Relaxed structures: ScSe3

In ScSe3, every Sc atom was replaced by Ga, In or Lu. Each began in the structure of ScSe3, and the atoms and the lattice relaxed within its symmetry.

GaSe3 (Cmcm), unstable to distortion according to a learned potential, relaxed in rev-vdW-DF2 (VASP):
{"group": "Cmcm", "cell": {"a": 3.743, "b": 26.81, "c": 3.712}, "sites": [["Ga", "4c", 0, 0.2058, 0.25], ["Se", "4c", 0, 0.0766, 0.75], ["Se", "4c", 0, 0.3057, 0.25], ["Se", "4c", 0, 0.4429, 0.75]]}

InSe3 (Cmcm), unstable to distortion according to a learned potential, relaxed in rev-vdW-DF2 (VASP):
{"group": "Cmcm", "cell": {"a": 3.875, "b": 26.618, "c": 3.725}, "sites": [["In", "4c", 0, 0.1711, 0.75], ["Se", "4c", 0, 0.0739, 0.25], ["Se", "4c", 0, 0.2987, 0.75], ["Se", "4c", 0, 0.442, 0.25]]}

LuSe3 (Cmcm), relaxed in rev-vdW-DF2 (VASP):
{"group": "Cmcm", "cell": {"a": 3.872, "b": 23.866, "c": 3.873}, "sites": [["Lu", "4c", 0, 0.1705, 0.75], ["Se", "4c", 0, 0.0732, 0.25], ["Se", "4c", 0, 0.2939, 0.75], ["Se", "4c", 0, 0.4267, 0.25]]}

LuSe3 (Cmcm), held on the lattice of ScSe3, relaxed in r2SCAN+D3(BJ) (VASP):
{"group": "Cmcm", "cell": {"a": 3.785, "b": 23.405, "c": 3.786}, "sites": [["Lu", "4c", 0, 0.1692, 0.75], ["Se", "4c", 0, 0.0706, 0.25], ["Se", "4c", 0, 0.2944, 0.75], ["Se", "4c", 0, 0.4294, 0.25]]}

LuSe3 (Cmcm), held on the lattice of ScSe3, relaxed in rev-vdW-DF2 (VASP):
{"group": "Cmcm", "cell": {"a": 3.812, "b": 23.31, "c": 3.813}, "sites": [["Lu", "4c", 0, 0.169, 0.75], ["Se", "4c", 0, 0.0702, 0.25], ["Se", "4c", 0, 0.2943, 0.75], ["Se", "4c", 0, 0.4297, 0.25]]}
